Relaxed structures: Sc5AlN6

Biaxial strain was applied to Sc5AlN6 in the (001) plane. Positive strain is tensile. Indices refer to the conventional cell of the ordered crystal (C2/m). On the cubic axes of the simpler crystal in which Al and Sc aren't told apart, (001) is of the type {331}. The atoms and the rest of the lattice relaxed, so that the only stress is the imposed one.

Sc5AlN6 (C2/m), -2% biaxial strain in the (001) plane, relaxed in PBE (VASP):
{"group": "C2/m", "cell": {"a": 13.484, "b": 3.089, "c": 6.346, "beta": 102.94}, "sites": [["Al", "2b", 0, 0.5, 0], ["N", "4i", 0.0003, 0, 0.7637], ["N", "4i", 0.1617, 0.5, 0.0803], ["N", "4i", 0.1657, 0.5, 0.5833], ["Sc", "2d", 0, 0.5, 0.5], ["Sc", "4i", 0.1651, 0, 0.3296], ["Sc", "4i", 0.1651, 0, 0.8356]]}

Sc5AlN6 (C2/m), -1% biaxial strain in the (001) plane, relaxed in PBE (VASP):
{"group": "C2/m", "cell": {"a": 13.621, "b": 3.121, "c": 6.319, "beta": 103.08}, "sites": [["Al", "2b", 0, 0.5, 0], ["N", "4i", 0.0002, 0, 0.7637], ["N", "4i", 0.162, 0.5, 0.0806], ["N", "4i", 0.1655, 0.5, 0.5832], ["Sc", "2d", 0, 0.5, 0.5], ["Sc", "4i", 0.165, 0, 0.8354], ["Sc", "4i", 0.165, 0, 0.3296]]}

Sc5AlN6 (C2/m), +1% biaxial strain in the (001) plane, relaxed in PBE (VASP):
{"group": "C2/m", "cell": {"a": 13.897, "b": 3.184, "c": 6.272, "beta": 103.36}, "sites": [["Al", "2b", 0, 0.5, 0], ["N", "4i", 0.0001, 0, 0.7635], ["N", "4i", 0.1624, 0.5, 0.081], ["N", "4i", 0.1652, 0.5, 0.5832], ["Sc", "2d", 0, 0.5, 0.5], ["Sc", "4i", 0.1647, 0, 0.3295], ["Sc", "4i", 0.1648, 0, 0.835]]}

Sc5AlN6 (C2/m), +2% biaxial strain in the (001) plane, relaxed in PBE (VASP):
{"group": "C2/m", "cell": {"a": 14.034, "b": 3.215, "c": 6.251, "beta": 103.52}, "sites": [["Al", "2b", 0, 0.5, 0], ["N", "4i", 0.0001, 0, 0.7633], ["N", "4i", 0.1626, 0.5, 0.0813], ["N", "4i", 0.1649, 0.5, 0.5832], ["Sc", "2d", 0, 0.5, 0.5], ["Sc", "4i", 0.1645, 0, 0.3294], ["Sc", "4i", 0.1647, 0, 0.8347]]}

Sc5AlN6 (C2/m), +2% biaxial strain in the (001) plane, other dimensions held, relaxed in PBE (VASP):
{"group": "C2/m", "cell": {"a": 14.034, "b": 3.215, "c": 6.301, "beta": 103.47}, "sites": [["Al", "2b", 0, 0.5, 0], ["N", "4i", 0.0001, 0, 0.7632], ["N", "4i", 0.1624, 0.5, 0.0811], ["N", "4i", 0.1649, 0.5, 0.5832], ["Sc", "2d", 0, 0.5, 0.5], ["Sc", "4i", 0.1645, 0, 0.3294], ["Sc", "4i", 0.1645, 0, 0.8349]]}
